Relaxed structures from a DFT study of interstitial Zn in Ge (Fd-3m); neutral

They can include metastable forms, forms that only their symmetry keeps from distorting, and reference structures, such as a clean host or a free molecule. Many lattices were held, and may come from another functional.

A supercell with the defect (64 Ge and 1 Zn atoms), relaxed in r2SCAN:
65
Lattice="0 0 11.3609 0 -11.3609 0 11.3609 0 0" pbc="T T T"
Ge 6.377 -10.661 0.722
Ge 3.561 -7.801 0.722
Ge 0.719 -4.958 0.722
Ge 6.375 -4.957 0.708
Ge 3.564 -2.145 0.71
Ge 9.219 -2.143 0.722
Ge 0.764 -10.708 0.768
Ge 9.174 -7.755 0.768
Ge 4.97 -9.231 2.139
Ge 2.134 -6.386 2.136
Ge 4.971 -3.551 2.133
Ge 10.65 -3.55 2.138
Ge 7.806 -0.713 2.136
Ge 10.651 -9.23 2.168
Ge 7.758 -6.337 2.184
Ge 2.182 -0.762 2.184
Ge 9.22 -10.661 3.564
Ge 3.565 -10.65 3.567
Ge 0.721 -7.801 3.565
Ge 6.375 -7.812 3.566
Ge 3.552 -4.968 3.554
Ge 9.233 -4.956 3.567
Ge 0.707 -2.144 3.566
Ge 6.389 -2.132 3.554
Ge 2.137 -9.231 4.973
Ge 7.803 -9.231 4.972
Ge 4.97 -6.389 4.972
Ge 10.65 -6.385 4.972
Ge 2.13 -3.55 4.972
Ge 7.809 -3.55 4.972
Ge 4.97 -0.713 4.972
Ge 10.65 -0.716 4.973
Ge 0.72 -10.661 6.38
Ge 6.374 -10.649 6.377
Ge 3.564 -7.813 6.378
Ge 9.219 -7.801 6.38
Ge 0.706 -4.956 6.377
Ge 6.388 -4.969 6.39
Ge 3.551 -2.132 6.391
Ge 9.232 -2.144 6.378
Ge 4.97 -9.231 7.806
Ge 10.65 -9.231 7.777
Ge 7.806 -6.387 7.809
Ge 2.181 -6.337 7.76
Ge 4.969 -3.551 7.811
Ge 10.65 -3.55 7.806
Ge 7.757 -0.762 7.76
Ge 2.134 -0.714 7.809
Ge 3.562 -10.661 9.223
Ge 9.174 -10.707 9.177
Ge 0.766 -7.755 9.176
Ge 6.378 -7.802 9.222
Ge 3.564 -4.956 9.235
Ge 9.22 -4.958 9.222
Ge 0.72 -2.143 9.223
Ge 6.374 -2.145 9.234
Ge 2.165 -9.232 10.653
Ge 7.774 -9.232 10.653
Zn 10.65 -9.23 10.653
Ge 4.969 -6.386 10.652
Ge 10.65 -6.355 10.653
Ge 2.137 -3.551 10.653
Ge 7.803 -3.551 10.652
Ge 4.97 -0.717 10.653
Ge 10.65 -0.748 10.652

A supercell with the defect (216 Ge and 1 Zn atoms), relaxed in r2SCAN:
217
Lattice="0 0 17.0413 0 -17.0413 0 17.0413 0 0" pbc="T T T"
Ge 6.394 -16.333 0.711
Ge 12.054 -16.343 0.721
Ge 3.569 -13.48 0.721
Ge 9.229 -13.49 0.711
Ge 0.722 -10.633 0.721
Ge 6.394 -10.646 0.71
Ge 12.048 -10.628 0.711
Ge 3.556 -7.808 0.71
Ge 9.225 -7.805 0.71
Ge 14.91 -7.809 0.711
Ge 0.712 -4.974 0.711
Ge 6.398 -4.978 0.71
Ge 12.066 -4.974 0.71
Ge 3.574 -2.154 0.711
Ge 9.228 -2.136 0.71
Ge 14.901 -2.149 0.721
Ge 0.768 -16.389 0.767
Ge 14.854 -13.434 0.767
Ge 4.978 -14.913 2.138
Ge 10.642 -14.908 2.138
Ge 2.134 -12.066 2.135
Ge 7.808 -12.068 2.133
Ge 4.971 -9.228 2.132
Ge 10.637 -9.216 2.135
Ge 16.328 -9.222 2.138
Ge 2.131 -6.392 2.133
Ge 7.81 -6.39 2.132
Ge 13.489 -6.388 2.133
Ge 4.983 -3.563 2.135
Ge 10.649 -3.551 2.132
Ge 16.333 -3.558 2.138
Ge 7.812 -0.711 2.133
Ge 13.486 -0.714 2.135
Ge 16.331 -14.91 2.17
Ge 13.43 -12.01 2.191
Ge 2.19 -0.769 2.191
Ge 3.574 -16.333 3.573
Ge 9.228 -16.332 3.555
Ge 14.901 -16.343 3.568
Ge 0.722 -13.48 3.568
Ge 6.394 -13.491 3.555
Ge 12.048 -13.49 3.573
Ge 3.555 -10.648 3.553
Ge 9.229 -10.65 3.551
Ge 14.91 -10.628 3.573
Ge 0.711 -7.808 3.555
Ge 6.392 -7.81 3.55
Ge 12.07 -7.809 3.551
Ge 3.553 -4.974 3.551
Ge 9.231 -4.972 3.55
Ge 14.911 -4.974 3.555
Ge 0.712 -2.154 3.573
Ge 6.394 -2.133 3.551
Ge 12.068 -2.134 3.553
Ge 2.137 -14.913 4.979
Ge 7.81 -14.91 4.975
Ge 13.483 -14.908 4.979
Ge 4.971 -12.07 4.973
Ge 10.637 -12.067 4.985
Ge 16.328 -12.063 4.979
Ge 2.13 -9.228 4.973
Ge 7.809 -9.229 4.972
Ge 13.487 -9.216 4.985
Ge 4.971 -6.391 4.972
Ge 10.649 -6.388 4.972
Ge 16.331 -6.39 4.975
Ge 2.133 -3.563 4.985
Ge 7.811 -3.551 4.972
Ge 13.49 -3.551 4.973
Ge 4.983 -0.713 4.985
Ge 10.649 -0.71 4.973
Ge 16.333 -0.717 4.979
Ge 0.712 -16.333 6.393
Ge 6.398 -16.333 6.396
Ge 12.066 -16.332 6.393
Ge 3.556 -13.491 6.393
Ge 9.225 -13.491 6.396
Ge 14.91 -13.49 6.393
Ge 6.392 -10.651 6.391
Ge 0.711 -10.646 6.393
Ge 12.07 -10.65 6.393
Ge 3.552 -7.81 6.391
Ge 9.231 -7.811 6.39
Ge 14.911 -7.805 6.396
Ge 0.711 -4.978 6.396
Ge 6.391 -4.971 6.39
Ge 12.071 -4.972 6.391
Ge 3.553 -2.133 6.393
Ge 9.231 -2.132 6.391
Ge 14.911 -2.136 6.393
Ge 4.974 -14.91 7.811
Ge 10.646 -14.91 7.811
Ge 16.331 -14.91 7.811
Ge 2.131 -12.068 7.81
Ge 7.81 -12.069 7.811
Ge 13.489 -12.068 7.813
Ge 4.971 -9.229 7.81
Ge 10.649 -9.229 7.813
Ge 16.331 -9.226 7.811
Ge 2.131 -6.39 7.811
Ge 7.81 -6.39 7.811
Ge 13.489 -6.39 7.811
Ge 4.971 -3.551 7.813
Ge 10.649 -3.551 7.81
Ge 16.331 -3.554 7.811
Ge 2.131 -0.711 7.813
Ge 7.81 -0.711 7.811
Ge 13.489 -0.711 7.81
Ge 3.556 -16.332 9.227
Ge 9.225 -16.333 9.223
Ge 14.91 -16.333 9.227
Ge 0.712 -13.49 9.227
Ge 6.398 -13.491 9.223
Ge 12.066 -13.491 9.227
Ge 9.231 -10.651 9.229
Ge 3.553 -10.65 9.227
Ge 14.911 -10.646 9.227
Ge 0.711 -7.805 9.223
Ge 6.391 -7.811 9.23
Ge 12.071 -7.81 9.229
Ge 3.552 -4.972 9.229
Ge 9.231 -4.971 9.23
Ge 14.911 -4.978 9.223
Ge 0.711 -2.136 9.227
Ge 6.392 -2.132 9.229
Ge 12.07 -2.133 9.227
Ge 2.137 -14.908 10.643
Ge 7.81 -14.91 10.647
Ge 13.483 -14.913 10.643
Ge 4.983 -12.067 10.638
Ge 10.649 -12.07 10.65
Ge 16.333 -12.063 10.643
Ge 2.133 -9.216 10.638
Ge 13.49 -9.228 10.65
Ge 16.331 -6.39 10.647
Ge 2.13 -3.551 10.65
Ge 13.487 -3.563 10.638
Ge 4.971 -0.71 10.65
Ge 10.637 -0.713 10.638
Ge 16.328 -0.717 10.643
Ge 7.811 -9.229 10.65
Ge 4.971 -6.388 10.65
Ge 10.649 -6.391 10.65
Ge 7.809 -3.551 10.65
Ge 12.048 -16.333 12.047
Ge 3.574 -13.49 12.047
Ge 0.712 -10.628 12.047
Ge 14.91 -2.154 12.047
Ge 0.722 -16.343 12.052
Ge 6.394 -16.332 12.065
Ge 9.228 -13.491 12.065
Ge 14.901 -13.48 12.052
Ge 6.394 -10.65 12.069
Ge 12.068 -10.648 12.067
Ge 3.553 -7.809 12.069
Ge 9.231 -7.81 12.069
Ge 14.911 -7.808 12.065
Ge 0.711 -4.974 12.065
Ge 6.392 -4.972 12.069
Ge 12.07 -4.974 12.069
Ge 3.555 -2.134 12.067
Ge 9.229 -2.133 12.069
Ge 2.19 -12.01 13.432
Ge 13.43 -0.769 13.432
Ge 4.978 -14.908 13.484
Ge 10.642 -14.913 13.484
Ge 16.331 -14.91 13.453
Ge 7.812 -12.068 13.49
Ge 13.486 -12.066 13.487
Ge 4.983 -9.216 13.488
Ge 10.649 -9.228 13.491
Ge 16.333 -9.222 13.484
Ge 2.131 -6.388 13.49
Ge 7.81 -6.39 13.49
Ge 13.489 -6.392 13.49
Ge 4.971 -3.551 13.491
Ge 10.637 -3.563 13.488
Ge 16.328 -3.558 13.484
Ge 2.134 -0.714 13.487
Ge 7.808 -0.711 13.49
Ge 14.854 -16.389 14.853
Ge 3.569 -16.343 14.899
Ge 9.229 -16.333 14.909
Ge 6.394 -13.49 14.909
Ge 12.054 -13.48 14.899
Ge 0.768 -13.434 14.853
Ge 3.574 -10.628 14.909
Ge 9.228 -10.646 14.91
Ge 14.901 -10.633 14.899
Ge 0.712 -7.809 14.909
Ge 6.398 -7.805 14.91
Ge 12.066 -7.808 14.91
Ge 3.556 -4.974 14.91
Ge 9.225 -4.978 14.91
Ge 14.91 -4.974 14.909
Ge 12.048 -2.154 14.909
Ge 0.722 -2.149 14.899
Ge 6.394 -2.136 14.91
Ge 2.168 -14.91 16.332
Ge 7.81 -14.91 16.332
Ge 13.451 -14.91 16.332
Zn 16.331 -14.911 16.331
Ge 4.978 -12.063 16.329
Ge 10.642 -12.063 16.335
Ge 16.331 -12.031 16.332
Ge 2.137 -9.222 16.329
Ge 7.81 -9.226 16.332
Ge 13.483 -9.222 16.335
Ge 4.974 -6.39 16.332
Ge 10.646 -6.39 16.332
Ge 16.331 -6.39 16.332
Ge 2.137 -3.558 16.335
Ge 7.81 -3.554 16.332
Ge 13.483 -3.558 16.329
Ge 4.978 -0.717 16.335
Ge 10.642 -0.717 16.329
Ge 16.331 -0.748 16.332

A supercell with the defect (64 Ge and 1 Zn atoms), relaxed in HSE06 with r2SCAN's correction to the forces for the k-mesh:
65
Lattice="0 0 11.3504 0 -11.3504 0 11.3504 0 0" pbc="T T T"
Ge 6.373 -10.652 0.718
Ge 3.56 -7.797 0.717
Ge 0.72 -4.955 0.719
Ge 6.37 -4.952 0.706
Ge 3.561 -2.143 0.709
Ge 9.215 -2.143 0.716
Ge 0.772 -10.704 0.773
Ge 9.16 -7.743 0.77
Ge 4.965 -9.222 2.135
Ge 2.133 -6.381 2.132
Ge 4.965 -3.547 2.13
Ge 10.641 -3.547 2.136
Ge 7.801 -0.714 2.131
Ge 10.64 -9.221 2.163
Ge 7.746 -6.328 2.185
Ge 2.183 -0.764 2.191
Ge 3.55 -4.965 3.548
Ge 6.384 -2.131 3.547
Ge 9.214 -10.652 3.558
Ge 3.564 -10.638 3.565
Ge 0.72 -7.795 3.559
Ge 6.37 -7.807 3.562
Ge 9.226 -4.952 3.562
Ge 0.706 -2.145 3.565
Ge 2.133 -9.222 4.969
Ge 7.796 -9.222 4.966
Ge 4.965 -6.383 4.967
Ge 10.641 -6.378 4.967
Ge 2.13 -3.547 4.966
Ge 7.801 -3.547 4.967
Ge 4.965 -0.712 4.966
Ge 10.639 -0.715 4.969
Ge 0.718 -10.65 6.374
Ge 6.367 -10.639 6.367
Ge 3.561 -7.805 6.37
Ge 9.215 -7.797 6.371
Ge 6.384 -4.966 6.383
Ge 0.706 -4.949 6.368
Ge 3.549 -2.13 6.383
Ge 9.222 -2.143 6.371
Ge 2.184 -6.321 7.748
Ge 7.74 -0.764 7.749
Ge 4.963 -9.222 7.798
Ge 10.64 -9.221 7.774
Ge 7.8 -6.382 7.8
Ge 4.965 -3.547 7.801
Ge 10.639 -3.545 7.799
Ge 2.13 -0.712 7.802
Ge 3.557 -10.651 9.214
Ge 9.16 -10.704 9.16
Ge 6.373 -7.796 9.212
Ge 0.773 -7.74 9.159
Ge 9.213 -4.955 9.212
Ge 3.565 -4.948 9.226
Ge 0.718 -2.14 9.214
Ge 6.367 -2.145 9.225
Ge 2.158 -9.221 10.643
Ge 7.768 -9.223 10.642
Zn 10.644 -9.224 10.638
Ge 4.965 -6.379 10.641
Ge 10.64 -6.35 10.642
Ge 2.133 -3.545 10.643
Ge 7.796 -3.547 10.641
Ge 4.963 -0.715 10.643
Ge 10.639 -0.74 10.643

A supercell with the defect (64 Ge and 1 Zn atoms), relaxed in PBEsol with r2SCAN's correction to the forces for the k-mesh:
65
Lattice="0 0 11.4023 0 -11.4023 0 11.4023 0 0" pbc="T T T"
Ge 6.407 -10.701 0.722
Ge 3.571 -7.829 0.722
Ge 0.724 -4.982 0.722
Ge 6.399 -4.974 0.705
Ge 3.58 -2.155 0.705
Ge 9.255 -2.146 0.722
Ge 0.777 -10.754 0.775
Ge 9.202 -7.777 0.775
Ge 4.988 -9.263 2.141
Ge 2.143 -6.407 2.145
Ge 4.988 -3.562 2.141
Ge 10.689 -3.562 2.141
Ge 7.832 -0.717 2.145
Ge 10.689 -9.263 2.166
Ge 7.779 -6.353 2.198
Ge 2.197 -0.771 2.198
Ge 3.58 -10.684 3.578
Ge 9.255 -10.701 3.57
Ge 0.724 -7.829 3.57
Ge 6.399 -7.846 3.578
Ge 3.567 -4.986 3.565
Ge 9.272 -4.974 3.578
Ge 0.707 -2.155 3.578
Ge 6.412 -2.142 3.565
Ge 2.139 -9.263 4.989
Ge 7.836 -9.263 4.989
Ge 4.988 -6.411 4.989
Ge 10.689 -6.411 4.989
Ge 2.139 -3.562 4.989
Ge 7.836 -3.562 4.989
Ge 4.988 -0.714 4.989
Ge 10.689 -0.713 4.989
Ge 0.724 -10.701 6.406
Ge 6.399 -10.684 6.397
Ge 3.58 -7.846 6.397
Ge 9.255 -7.829 6.406
Ge 0.707 -4.974 6.397
Ge 6.412 -4.986 6.41
Ge 9.272 -2.155 6.397
Ge 3.567 -2.142 6.41
Ge 4.988 -9.263 7.838
Ge 10.689 -9.263 7.813
Ge 2.197 -6.353 7.78
Ge 7.832 -6.407 7.834
Ge 4.988 -3.562 7.838
Ge 10.689 -3.562 7.838
Ge 7.779 -0.771 7.78
Ge 2.143 -0.717 7.834
Ge 9.202 -10.754 9.2
Ge 0.777 -7.777 9.2
Ge 3.571 -10.701 9.253
Ge 6.407 -7.829 9.253
Ge 3.58 -4.974 9.27
Ge 9.255 -4.982 9.253
Ge 6.399 -2.155 9.27
Ge 0.724 -2.146 9.253
Ge 2.164 -9.263 10.691
Ge 7.811 -9.263 10.691
Zn 10.69 -9.264 10.69
Ge 4.988 -6.411 10.691
Ge 10.689 -6.386 10.691
Ge 2.139 -3.562 10.691
Ge 7.836 -3.562 10.691
Ge 4.988 -0.713 10.691
Ge 10.689 -0.739 10.691
